Relaxed structures: SiO2

Films of SiO2 with (110) faces were cut to different thicknesses. Each has the bulk's composition, and bare surfaces. The in-plane lattice was held at the bulk's, and all atoms relaxed.

The (110) surface of SiO2 (C2221), 8.8 Å film, relaxed in r2SCAN (VASP):
24
Lattice="8.2107 0 0 0 5.0647 0 0 0 20.8911" pbc="T T F"
O 0.747 1.729 7.229
O 3.812 0.487 7.374
O 6.229 1.707 7.844
Si 4.707 1.589 8.192
Si 7.834 1.994 8.23
O 4.027 3.03 8.427
Si 3.447 4.514 8.581
O 7.716 3.496 8.945
O 1.982 4.508 9.187
O 4.448 0.521 9.593
O 7.997 1.013 9.599
Si 0.424 4.616 9.581
Si 4.53 0.29 11.311
O 3.892 3.893 11.292
O 0.342 4.385 11.298
O 6.087 0.398 11.704
O 3.61 1.41 11.946
Si 7.552 0.392 12.31
O 8.132 1.876 12.464
Si 3.729 2.912 12.661
Si 0.602 3.316 12.699
O 2.124 3.199 13.047
O 7.918 4.418 13.517
O 4.852 3.177 13.662

The (110) surface of SiO2 (C2221), 13.2 Å film, relaxed in r2SCAN (VASP):
36
Lattice="8.2107 0 0 0 5.0647 0 0 0 25.2823" pbc="T T F"
O 0.874 2.326 6.854
O 6.317 2.212 7.268
O 4.044 0.773 7.55
Si 4.826 2.132 7.648
Si 7.943 2.461 7.86
O 3.973 3.331 8.168
O 7.667 3.896 8.628
Si 3.472 4.799 8.682
O 1.914 4.87 8.879
O 7.939 1.39 9.13
Si 0.36 4.998 9.355
O 4.292 0.111 10.017
O 0.391 4.736 10.969
Si 4.541 4.814 11.584
O 3.957 3.333 11.843
O 6.116 4.855 11.857
Si 7.665 5.041 12.24
O 3.763 0.809 12.506
O 7.869 1.484 12.776
Si 3.56 2.317 13.042
O 2.011 2.503 13.426
O 8.063 4.026 13.44
Si 0.436 2.545 13.698
O 4.497 2.622 14.314
O 0.186 2.183 15.265
Si 4.465 2.36 15.927
O 3.834 0.904 16.152
O 6.019 2.489 16.403
Si 7.577 2.56 16.6
O 3.562 3.463 16.654
O 8.079 4.028 17.115
Si 3.837 4.898 17.423
Si 0.721 0.162 17.634
O 8.149 1.521 17.732
O 2.211 0.081 18.015
O 4.979 5.032 18.428
